Relaxed structures: Ca4Zn3In

One point defect at a time was put into Ca4Zn3In: Ca vacancy; Zn vacancy (site 2 of 2); Ca-on-In antisite. The perfect cell has 32 atoms. Its lattice was held, and the atoms relaxed.

Ca4Zn3In (I4/mmm), relaxed in PBEsol:
{"group": "I4/mmm", "cell": {"a": 5.202, "c": 14.547}, "sites": [["Ca", "8g", 0, 0.5, 0.1289], ["In", "2b", 0, 0, 0.5], ["Zn", "2a", 0, 0, 0], ["Zn", "4e", 0, 0, 0.2507]]}

A neutral Ca vacancy in Ca4Zn3In (I4/mmm), 32-atom cell, relaxed in r2SCAN:
31
Lattice="-5.2678 5.2678 0 -5.2678 -5.2678 0 5.2678 0 14.6866" pbc="T T T"
Ca -5.268 -2.634 1.823
Ca -5.268 2.634 1.823
Ca -2.634 0 1.873
Ca -7.902 0 2.086
Zn -2.634 -2.634 3.697
Zn -5.268 0 3.736
Zn 0 0 3.736
Zn -2.634 2.634 3.697
Ca -2.634 0 5.347
Ca -7.902 0 5.549
Ca -5.268 -2.634 5.619
Ca -5.268 2.634 5.619
In -4.805 0 7.616
In -0.463 0 7.616
Zn -2.634 -1.956 7.769
Zn -2.634 1.956 7.769
Ca 2.634 0 8.895
Ca 0 -2.634 9.341
Ca 0 2.634 9.341
Zn -2.634 -3.241 11.044
Zn -2.634 3.241 11.044
Zn -5.877 0 11.085
Zn 0.61 0 11.085
Ca -2.634 0 11.272
Ca 0 -2.634 12.802
Ca 0 2.634 12.802
Ca 2.634 0 13.232
Zn -4.649 0 14.399
Zn -0.619 0 14.399
In -2.634 -2.16 14.504
In -2.634 2.16 14.504

A neutral Ca vacancy in Ca4Zn3In (I4/mmm), 32-atom cell, relaxed in PBEsol:
31
Lattice="-5.2021 5.2021 0 -5.2021 -5.2021 0 5.2021 0 14.5467" pbc="T T T"
Ca -5.202 -2.601 1.803
Ca -5.202 2.601 1.803
Ca -2.601 0 1.864
Ca -7.803 0 2.066
Zn -2.601 -2.602 3.674
Zn -5.206 0 3.703
Zn 0.004 0 3.703
Zn -2.601 2.602 3.674
Ca -2.601 0 5.302
Ca -7.803 0 5.512
Ca -5.202 -2.601 5.582
Ca -5.202 2.601 5.582
Zn -2.601 -2.048 7.616
In -4.698 0 7.591
In -0.504 0 7.591
Zn -2.601 2.048 7.616
Ca 2.601 0 8.805
Ca 0 -2.601 9.26
Ca 0 2.601 9.26
Zn -2.601 -3.198 10.959
Zn -5.795 0 10.975
Zn 0.592 0 10.975
Zn -2.601 3.198 10.959
Ca -2.601 0 11.101
Ca 0 -2.601 12.672
Ca 0 2.601 12.672
Ca 2.601 0 13.123
Zn -4.625 0 14.276
Zn -0.577 0 14.276
In -2.601 -2.124 14.35
In -2.601 2.124 14.35

A neutral Zn vacancy (site 2 of 2) in Ca4Zn3In (I4/mmm), 32-atom cell, relaxed in r2SCAN:
{"group": "I4mm", "cell": {"a": 7.45, "c": 29.373}, "sites": [["Ca", "8c", 0.2483, 0.2483, 0.1855], ["Ca", "8c", 0.2484, 0.2484, 0.3131], ["Ca", "8c", 0.2485, 0.2485, 0.5649], ["Ca", "8c", 0.2499, 0.2499, 0.4365], ["In", "2a", 0, 0, 0.0032], ["In", "2a", 0, 0, 0.5001], ["In", "4b", 0, 0.5, 0.2494], ["Zn", "2a", 0, 0, 0.122], ["Zn", "2a", 0, 0, 0.2527], ["Zn", "2a", 0, 0, 0.3738], ["Zn", "2a", 0, 0, 0.6265], ["Zn", "2a", 0, 0, 0.7468], ["Zn", "4b", 0, 0.5, 0.0003], ["Zn", "4b", 0, 0.5, 0.1254], ["Zn", "4b", 0, 0.5, 0.3746]]}

A neutral Zn vacancy (site 2 of 2) in Ca4Zn3In (I4/mmm), 32-atom cell, relaxed in PBEsol:
{"group": "I4mm", "cell": {"a": 7.357, "c": 29.093}, "sites": [["Ca", "8c", 0.2483, 0.2483, 0.1854], ["Ca", "8c", 0.2484, 0.2484, 0.5649], ["Ca", "8c", 0.2488, 0.2488, 0.3133], ["Ca", "8c", 0.2497, 0.2497, 0.9364], ["In", "2a", 0, 0, 0.0033], ["In", "2a", 0, 0, 0.4998], ["In", "4b", 0, 0.5, 0.2495], ["Zn", "2a", 0, 0, 0.1222], ["Zn", "2a", 0, 0, 0.2522], ["Zn", "2a", 0, 0, 0.3744], ["Zn", "2a", 0, 0, 0.6262], ["Zn", "2a", 0, 0, 0.7469], ["Zn", "4b", 0, 0.5, 0.0002], ["Zn", "4b", 0, 0.5, 0.1257], ["Zn", "4b", 0, 0.5, 0.3744]]}

A neutral Ca-on-In antisite in Ca4Zn3In (I4/mmm), 32-atom cell, relaxed in r2SCAN:
{"group": "I4/mmm", "cell": {"a": 7.45, "c": 29.373}, "sites": [["Ca", "2a", 0, 0, 0], ["Ca", "16m", 0.2402, 0.2402, 0.4315], ["Ca", "16m", 0.2457, 0.2457, 0.1875], ["In", "2b", 0, 0, 0.5], ["In", "4d", 0, 0.5, 0.25], ["Zn", "4c", 0, 0.5, 0], ["Zn", "4e", 0, 0, 0.1208], ["Zn", "4e", 0, 0, 0.2521], ["Zn", "4e", 0, 0, 0.3675], ["Zn", "8g", 0, 0.5, 0.1288]]}

A neutral Ca-on-In antisite in Ca4Zn3In (I4/mmm), 32-atom cell, relaxed in PBEsol:
{"group": "I4/mmm", "cell": {"a": 7.357, "c": 29.093}, "sites": [["Ca", "2a", 0, 0, 0], ["Ca", "16m", 0.2403, 0.2403, 0.4314], ["Ca", "16m", 0.2456, 0.2456, 0.1875], ["In", "2b", 0, 0, 0.5], ["In", "4d", 0, 0.5, 0.25], ["Zn", "4c", 0, 0.5, 0], ["Zn", "4e", 0, 0, 0.1214], ["Zn", "4e", 0, 0, 0.2521], ["Zn", "4e", 0, 0, 0.3678], ["Zn", "8g", 0, 0.5, 0.129]]}
